Sc3Fe4Ge4 (Immm)

The starting structure is that of Sc3Ni4Si4 (Immm), with Ni replaced by Fe, and Si replaced by Ge.

Method
VASP relaxed the atoms and the lattice in PBE, with PBE PAW potentials (Sc_sv, Fe_pv, Ge_d), a 520 eV cutoff, Gaussian smearing of 0.1 eV and 7×4×2 k-points along the computed cell's own vectors. The spins are collinear and spin–orbit coupling is left out, so no moment has an orbital part. An atom's moment is the part within a sphere round it, so the atoms' moments needn't add up to the cell's. In a test, such moments on V to Ni lay typically 0.2 to 0.4 μB from measured ordered moments. In a test, a search of spin orders like the one below ended with antiparallel spins for three in four known antiferromagnets, and with parallel ones for seven in eight ferromagnets.

Computing times, on virtual CPUs of a shared Intel Xeon server
Method | k-points | Work | Runs | Total CPU time
PBE (VASP) | 7×4×2 | 1 cell of 22 atoms, relaxed | 11 | 12 h
A total includes any relaxation, mostly from another method's geometry, and further runs for band edges, spin states, other properties or references, whose cells and meshes can differ.

The PBE formation energy is against the pure elements, each relaxed by the same method, and has no fitted corrections. In a test on known compounds, such values lay typically 0.05 eV per atom from measured enthalpies, and over 0.18 in one case of ten. It doesn't show whether the crystal is stable against other compounds.

Structure
The crystal is orthorhombic (Immm). Its 22-atom cell in JSON:
{"lattice_angstrom": [[-3.9823, 0.0, 0.0], [0.0, 6.7447, 0.0], [0.0, 0.0, -12.8349]], "species": ["Sc", "Sc", "Sc", "Sc", "Sc", "Sc", "Fe", "Fe", "Fe", "Fe", "Fe", "Fe", "Fe", "Fe", "Ge", "Ge", "Ge", "Ge", "Ge", "Ge", "Ge", "Ge"], "fractional": [[0.0, 0.5, 0.0], [0.0, 0.0, 0.1246], [0.5, 0.5, 0.3754], [0.5, 0.0, 0.5], [0.5, 0.5, 0.6246], [0.0, 0.0, 0.8754], [0.0, 0.1864, 0.3193], [0.0, 0.8136, 0.3193], [0.5, 0.6864, 0.1807], [0.5, 0.3136, 0.1807], [0.5, 0.6864, 0.8193], [0.5, 0.3136, 0.8193], [0.0, 0.1864, 0.6807], [0.0, 0.8136, 0.6807], [0.0, 0.5, 0.2227], [0.5, 0.0, 0.2773], [0.5, 0.1967, 0.0], [0.5, 0.8033, 0.0], [0.5, 0.0, 0.7227], [0.0, 0.5, 0.7773], [0.0, 0.6967, 0.5], [0.0, 0.3033, 0.5]]}

Spin moments in μB, in the same order of atoms:
PBE: 0.00 −0.14 −0.14 0.00 0.14 0.14 1.90 1.90 1.90 1.90 −1.90 −1.90 −1.90 −1.90 −0.07 −0.07 0.00 0.00 0.07 0.07 0.00 0.00

Results
Property | Method and value
Net spin moment of the 22-atom cell | PBE gives 0.00 μB
Formation energy | PBE gives −0.507 eV/atom
Volume | PBE gives 15.67 Å³ per atom

In PBE the state given has antiparallel spins that cancel, and no gap or one of under 0.1 eV. Its spins started with sizes of 3 μB on Fe. The cell was doubled to hold this order. The crystal was first relaxed from a start with parallel spins, and two other patterns of signs were then tried at that geometry. The lower lay 19 meV per atom of Fe below the first state, so it was relaxed in its turn and is the one given. The first had parallel spins, with a net moment of 14.28 μB for this cell. An order that wasn't tried may lie lower. The relaxation kept the symmetry of the atoms and their starting spins. Any distortions of under 0.02 Å were then averaged out.